Relaxed structures: FePt5Zn4

Films of FePt5Zn4 with (110) faces were cut to different thicknesses. Each has the bulk's composition, and bare surfaces. The in-plane lattice was held at the bulk's, and all atoms relaxed.

The (110) surface of FePt5Zn4 (P4/mmm), 4.0 Å film, spin-polarized, relaxed in r2SCAN:
20
Lattice="17.6051 0 0 0 4.0042 0 0 0 14.9872" pbc="T T F"
Zn 3.564 2.002 6.334
Zn 14.042 2.002 6.334
Zn 7.037 2.002 6.396
Zn 10.569 2.002 6.396
Pt 1.846 0 6.57
Pt 5.266 0 6.579
Pt 8.803 0 6.592
Pt 12.339 0 6.579
Pt 15.759 0 6.57
Fe 0 2.002 6.651
Fe 0 0 8.336
Pt 1.846 2.002 8.417
Pt 5.266 2.002 8.408
Pt 8.803 2.002 8.395
Pt 12.339 2.002 8.408
Pt 15.759 2.002 8.417
Zn 7.037 0 8.591
Zn 10.569 0 8.591
Zn 3.564 0 8.653
Zn 14.042 0 8.653

The (110) surface of FePt5Zn4 (P4/mmm), 4.0 Å film, spin-polarized, relaxed in PBEsol:
20
Lattice="17.5559 0 0 0 3.9744 0 0 0 14.9872" pbc="T T F"
Zn 3.543 1.987 6.334
Zn 14.013 1.987 6.334
Zn 7.01 1.987 6.4
Zn 10.546 1.987 6.4
Pt 1.833 0 6.578
Pt 5.24 0 6.584
Pt 8.778 0 6.599
Pt 12.316 0 6.584
Pt 15.723 0 6.578
Fe 0 1.987 6.681
Fe 0 0 8.306
Pt 1.833 1.987 8.41
Pt 5.24 1.987 8.403
Pt 8.778 1.987 8.388
Pt 12.316 1.987 8.403
Pt 15.723 1.987 8.41
Zn 7.01 0 8.587
Zn 10.546 0 8.587
Zn 3.543 0 8.654
Zn 14.013 0 8.654

The (110) surface of FePt5Zn4 (P4/mmm), 4.0 Å film, spin-polarized, relaxed in r2SCAN+rVV10:
20
Lattice="17.5248 0 0 0 3.9895 0 0 0 14.9872" pbc="T T F"
Zn 3.567 1.995 6.338
Zn 13.958 1.995 6.338
Zn 7.018 1.995 6.381
Zn 10.507 1.995 6.381
Pt 1.849 0 6.573
Pt 5.269 0 6.576
Pt 8.762 0 6.585
Pt 12.256 0 6.576
Pt 15.676 0 6.573
Fe 0 1.995 6.65
Fe 0 0 8.337
Pt 1.849 1.995 8.414
Pt 5.269 1.995 8.411
Pt 8.762 1.995 8.402
Pt 12.256 1.995 8.411
Pt 15.676 1.995 8.414
Zn 3.567 0 8.649
Zn 7.018 0 8.607
Zn 10.507 0 8.607
Zn 13.958 0 8.649

The (110) surface of FePt5Zn4 (P4/mmm), 6.0 Å film, spin-polarized, relaxed in r2SCAN:
30
Lattice="17.6051 0 0 0 4.0042 0 0 0 16.9744" pbc="T T F"
Zn 3.542 2.002 6.329
Zn 14.063 2.002 6.329
Zn 7.04 2.002 6.396
Zn 10.565 2.002 6.396
Pt 1.796 0 6.588
Pt 5.289 0 6.567
Pt 8.803 0 6.589
Pt 12.316 0 6.567
Pt 15.81 0 6.588
Fe 0 2.002 6.618
Fe 0 0 8.487
Zn 3.556 0 8.487
Zn 7.036 0 8.487
Zn 10.57 0 8.487
Zn 14.049 0 8.487
Pt 1.808 2.002 8.487
Pt 5.258 2.002 8.487
Pt 8.803 2.002 8.487
Pt 12.347 2.002 8.487
Pt 15.797 2.002 8.487
Pt 1.796 0 10.386
Pt 5.289 0 10.407
Pt 8.803 0 10.386
Pt 12.316 0 10.407
Pt 15.81 0 10.386
Fe 0 2.002 10.357
Zn 3.542 2.002 10.645
Zn 7.04 2.002 10.578
Zn 10.565 2.002 10.578
Zn 14.063 2.002 10.645

The (110) surface of FePt5Zn4 (P4/mmm), 6.0 Å film, spin-polarized, relaxed in PBEsol:
30
Lattice="17.5559 0 0 0 3.9744 0 0 0 16.9744" pbc="T T F"
Zn 3.522 1.987 6.35
Zn 7.021 1.987 6.404
Zn 10.535 1.987 6.404
Zn 14.034 1.987 6.35
Pt 1.769 0 6.601
Pt 5.269 0 6.576
Pt 8.778 0 6.596
Pt 12.287 0 6.576
Pt 15.787 0 6.601
Fe 0 1.987 6.66
Fe 0 0 8.487
Zn 3.537 0 8.487
Zn 7.015 0 8.487
Zn 10.541 0 8.487
Zn 14.019 0 8.487
Pt 1.79 1.987 8.487
Pt 5.249 1.987 8.487
Pt 8.778 1.987 8.487
Pt 12.307 1.987 8.487
Pt 15.766 1.987 8.487
Fe 0 1.987 10.314
Pt 1.769 0 10.374
Pt 5.269 0 10.399
Pt 8.778 0 10.379
Pt 12.287 0 10.399
Pt 15.787 0 10.374
Zn 3.522 1.987 10.624
Zn 7.021 1.987 10.571
Zn 10.535 1.987 10.571
Zn 14.034 1.987 10.624

The (110) surface of FePt5Zn4 (P4/mmm), 6.0 Å film, spin-polarized, relaxed in r2SCAN+rVV10:
30
Lattice="17.5248 0 0 0 3.9895 0 0 0 16.9744" pbc="T T F"
Zn 3.524 1.995 6.33
Zn 14 1.995 6.33
Zn 7.008 1.995 6.396
Zn 10.517 1.995 6.396
Pt 1.786 0 6.589
Pt 5.264 0 6.568
Pt 8.762 0 6.589
Pt 12.261 0 6.568
Pt 15.739 0 6.589
Fe 0 1.995 6.612
Fe 0 0 8.487
Zn 3.539 0 8.487
Zn 7.003 0 8.487
Zn 10.521 0 8.487
Zn 13.986 0 8.487
Pt 1.801 1.995 8.487
Pt 5.234 1.995 8.487
Pt 8.762 1.995 8.487
Pt 12.29 1.995 8.487
Pt 15.723 1.995 8.487
Pt 1.786 0 10.385
Pt 5.264 0 10.406
Pt 8.762 0 10.385
Pt 12.261 0 10.406
Pt 15.739 0 10.385
Fe 0 1.995 10.362
Zn 3.524 1.995 10.645
Zn 7.008 1.995 10.578
Zn 10.517 1.995 10.578
Zn 14 1.995 10.645

The (110) surface of FePt5Zn4 (P4/mmm), 7.9 Å film, spin-polarized, relaxed in r2SCAN+rVV10:
40
Lattice="17.5248 0 0 0 3.9895 0 0 0 18.9616" pbc="T T F"
Zn 3.537 1.995 6.335
Zn 7.026 1.995 6.347
Zn 10.499 1.995 6.347
Zn 13.988 1.995 6.335
Pt 5.288 0 6.534
Pt 8.762 0 6.549
Pt 12.237 0 6.534
Pt 1.814 0 6.615
Pt 15.711 0 6.615
Fe 0 1.995 6.701
Fe 0 0 8.493
Zn 3.59 0 8.477
Zn 7.027 0 8.477
Zn 10.498 0 8.477
Zn 13.935 0 8.477
Pt 1.815 1.995 8.519
Pt 5.296 1.995 8.468
Pt 8.762 1.995 8.478
Pt 12.229 1.995 8.468
Pt 15.71 1.995 8.519
Pt 1.815 0 10.443
Pt 15.71 0 10.443
Pt 5.296 0 10.494
Pt 8.762 0 10.484
Pt 12.229 0 10.494
Fe 0 1.995 10.468
Zn 3.59 1.995 10.484
Zn 7.027 1.995 10.485
Zn 10.498 1.995 10.485
Zn 13.935 1.995 10.484
Fe 0 0 12.261
Pt 1.814 1.995 12.346
Pt 15.711 1.995 12.346
Pt 5.288 1.995 12.427
Pt 8.762 1.995 12.413
Pt 12.237 1.995 12.427
Zn 3.537 0 12.627
Zn 7.026 0 12.614
Zn 10.499 0 12.614
Zn 13.988 0 12.627
